WHfS4 (P3m1)

WHfS4 was built from WSnSe4 (P3m1; itself made from SnS2 by substitution) by replacing Sn by Hf, then replacing Se by S.

The geometry is from rev-vdW-DF2 (VASP, 450 eV cutoff) under symmetry constraints.

Computing times, on virtual CPUs of a shared server
Method | k-points | One run
rev-vdW-DF2 (VASP) | 13×13×3 | 2.3 min on 1 CPU
r2SCAN+rVV10 (VASP) | 13×13×3 | 6.2 min on 1 CPU
One run is the wall time to compute the 6-atom cell from scratch, at fixed geometry with those k-points, plus any analysis of its bands, orbitals and charges, which differs between methods.

A machine-learned potential finds that this structure, once disturbed, distorts and gains at least 66 meV per atom. The density of states is a broadened average over interpolated bands, and can be 20% or more from the value at the Fermi level itself. The formation energy's elemental references include the S8 molecule.

Property | rev-vdW-DF2
Formation energy (eV/atom) | −1.122
Volume per atom (Å³) | 20.03
Density of states at E_F (states/eV per atom) | 0.28

It has no band gap in rev-vdW-DF2, and the states at the Fermi level are mainly W d and S p.

data_WHfS4
_symmetry_space_group_name_H-M 'P3m1'
_symmetry_Int_Tables_number 156
_cell_length_a 3.43
_cell_length_b 3.43
_cell_length_c 11.795
_cell_angle_alpha 90
_cell_angle_beta 90
_cell_angle_gamma 120
loop_
_atom_site_label
_atom_site_fract_x
_atom_site_fract_y
_atom_site_fract_z
S1 0.6667 0.3333 0.748
S2 0.3333 0.6667 0.2557
S3 0 0 0.995
S4 0 0 0.5011
Hf1 0.6667 0.3333 0.1256
W1 0.3333 0.6667 0.6247